Computed properties of Zn6GaAl (Cmmm)

This crystal was built from Zn6GaAl (P4/mmm) by rearranging the Al and Ga atoms into a pattern of space group Cmmm.

VASP relaxed the cell in PBEsol, with PBE PAW potentials (Al, Zn, Ga_d), a 450 eV cutoff, Gaussian smearing of 0.1 eV.

Computing times, on virtual CPUs of a shared Intel Xeon server
Method | k-points | One run
PBEsol (VASP) | 9×6×9 | 6.8 min on 16 CPUs
TASK (VASP) | 9×6×9 | 19 min on 16 CPUs
One run is the wall time to compute the 24-atom cell from scratch, at fixed geometry with those k-points, plus any analysis of its bands, orbitals and charges, which differs between methods.

The density of states is a broadened average over interpolated bands, and can be 20% or more from the value at the Fermi level itself. The k-mesh alone changes the proportions of a cell here by 1.0%, so axial ratios and single lattice constants are uncertain by about that much. The k-mesh alone can make changes of about 3% in the density of states, so its trend here is hardly resolved.

{"space_group": "Cmmm (No. 65)", "abc_angstrom": [5.469, 16.699, 7.807], "angles": [90, 90, 90], "sites": [["Al", "4j", 0, 0.3356, 0.5], ["Ga", "2d", 0, 0, 0.5], ["Zn", "4i", 0, 0.1653, 0], ["Zn", "2b", 0, 0.5, 0], ["Zn", "4j", 0, 0.1676, 0.5], ["Zn", "2c", 0, 0.5, 0.5], ["Zn", "16r", 0.2502, 0.0833, 0.2489], ["Zn", "8m", 0.25, 0.25, 0.2542], ["Ga", "4i", 0, 0.3304, 0], ["Al", "2a", 0, 0, 0]]}

Property | PBEsol
Formation energy (eV/atom) | 0.030
Volume per atom (Å³) | 14.86
Density of states within 0.4 eV of E_F (states/eV per atom) | 0.29

It has no band gap in PBEsol, and the states at the Fermi level are mainly Zn p and Zn s. The machine-learned potential MACE-MPA-0 has no result, as it relaxes the crystal to another structure.

In PBEsol it is unstable against its elements.